Relaxed structures: In7GaAs8

In In7GaAs8, one In atom in 14 (site 3 of 3) was replaced by Al, Zn or Sn. All runs used one cell of 32 atoms, in which the atoms and the lattice relaxed.

In7GaAs8 (I-4m2), relaxed in PBEsol (VASP):
{"group": "I-4m2", "cell": {"a": 8.557, "c": 12.039}, "sites": [["As", "8i", 0, 0.24, 0.1199], ["As", "8i", 0, 0.25, 0.6251], ["Ga", "2a", 0, 0, 0], ["In", "2b", 0, 0, 0.5], ["In", "4f", 0, 0.5, 0.0005], ["In", "8h", 0.2494, 0.2506, 0.25]]}

In7GaAs8 (I-4m2), relaxed in SG4 (VASP):
{"group": "I-4m2", "cell": {"a": 8.547, "c": 12.021}, "sites": [["As", "8i", 0, 0.2398, 0.1198], ["As", "8i", 0, 0.25, 0.6251], ["Ga", "2a", 0, 0, 0], ["In", "2b", 0, 0, 0.5], ["In", "4f", 0, 0.5, 0.0006], ["In", "8h", 0.2493, 0.2507, 0.25]]}

Al substituting for In (site 3 of 3) in In7GaAs8 (I-4m2), 1 in 14, relaxed in PBEsol (VASP):
{"group": "P-4m2", "cell": {"a": 8.514, "c": 11.995}, "sites": [["Al", "1d", 0, 0, 0.5], ["As", "4j", 0, 0.2387, 0.6176], ["As", "4j", 0, 0.2399, 0.12], ["As", "4k", 0.249, 0.5, 0.8727], ["As", "4k", 0.2601, 0.5, 0.3802], ["Ga", "1a", 0, 0, 0], ["Ga", "1c", 0.5, 0.5, 0.5], ["In", "1b", 0.5, 0.5, 0], ["In", "2g", 0, 0.5, 0.0002], ["In", "2g", 0, 0.5, 0.4997], ["In", "8l", 0.2476, 0.2481, 0.2523]]}

Al substituting for In (site 3 of 3) in In7GaAs8 (I-4m2), 1 in 14, relaxed in SG4 (VASP):
{"group": "P-4m2", "cell": {"a": 8.504, "c": 11.975}, "sites": [["Al", "1d", 0, 0, 0.5], ["As", "4j", 0, 0.2384, 0.6174], ["As", "4j", 0, 0.2397, 0.1199], ["As", "4k", 0.249, 0.5, 0.8726], ["As", "4k", 0.2604, 0.5, 0.3803], ["Ga", "1a", 0, 0, 0], ["Ga", "1c", 0.5, 0.5, 0.5], ["In", "1b", 0.5, 0.5, 0], ["In", "2g", 0, 0.5, 0.0002], ["In", "2g", 0, 0.5, 0.4996], ["In", "8l", 0.2474, 0.2481, 0.2524]]}

Zn substituting for In (site 3 of 3) in In7GaAs8 (I-4m2), 1 in 14, relaxed in PBEsol (VASP):
{"group": "P-4m2", "cell": {"a": 8.49, "c": 12.002}, "sites": [["As", "4j", 0, 0.2361, 0.6161], ["As", "4j", 0, 0.2397, 0.1211], ["As", "4k", 0.2492, 0.5, 0.8731], ["As", "4k", 0.2589, 0.5, 0.3807], ["Ga", "1a", 0, 0, 0], ["Ga", "1c", 0.5, 0.5, 0.5], ["In", "1b", 0.5, 0.5, 0], ["In", "2g", 0, 0.5, 0.0009], ["In", "2g", 0, 0.5, 0.504], ["In", "8l", 0.2457, 0.2488, 0.7462], ["Zn", "1d", 0, 0, 0.5]]}

Zn substituting for In (site 3 of 3) in In7GaAs8 (I-4m2), 1 in 14, relaxed in SG4 (VASP):
{"group": "P-4m2", "cell": {"a": 8.48, "c": 11.985}, "sites": [["As", "4j", 0, 0.236, 0.6161], ["As", "4j", 0, 0.2395, 0.121], ["As", "4k", 0.2491, 0.5, 0.873], ["As", "4k", 0.259, 0.5, 0.3808], ["Ga", "1a", 0, 0, 0], ["Ga", "1c", 0.5, 0.5, 0.5], ["In", "1b", 0.5, 0.5, 0], ["In", "2g", 0, 0.5, 0.001], ["In", "2g", 0, 0.5, 0.5041], ["In", "8l", 0.2457, 0.2488, 0.7461], ["Zn", "1d", 0, 0, 0.5]]}

Sn substituting for In (site 3 of 3) in In7GaAs8 (I-4m2), 1 in 14, relaxed in PBEsol (VASP):
{"group": "P-4m2", "cell": {"a": 8.583, "c": 12.066}, "sites": [["As", "4j", 0, 0.2398, 0.1192], ["As", "4j", 0, 0.2521, 0.6257], ["As", "4k", 0.2495, 0.5, 0.8749], ["As", "4k", 0.2612, 0.5, 0.3797], ["Ga", "1a", 0, 0, 0], ["Ga", "1c", 0.5, 0.5, 0.5], ["In", "1b", 0.5, 0.5, 0], ["In", "2g", 0, 0.5, 0.0004], ["In", "2g", 0, 0.5, 0.4956], ["In", "8l", 0.2484, 0.2527, 0.2489], ["Sn", "1d", 0, 0, 0.5]]}

Sn substituting for In (site 3 of 3) in In7GaAs8 (I-4m2), 1 in 14, relaxed in SG4 (VASP):
{"group": "P-4m2", "cell": {"a": 8.57, "c": 12.044}, "sites": [["As", "4j", 0, 0.2396, 0.1191], ["As", "4j", 0, 0.2521, 0.6256], ["As", "4k", 0.2494, 0.5, 0.8748], ["As", "4k", 0.2614, 0.5, 0.3798], ["Ga", "1a", 0, 0, 0], ["Ga", "1c", 0.5, 0.5, 0.5], ["In", "1b", 0.5, 0.5, 0], ["In", "2g", 0, 0.5, 0.0005], ["In", "2g", 0, 0.5, 0.4954], ["In", "8l", 0.2483, 0.2528, 0.2489], ["Sn", "1d", 0, 0, 0.5]]}
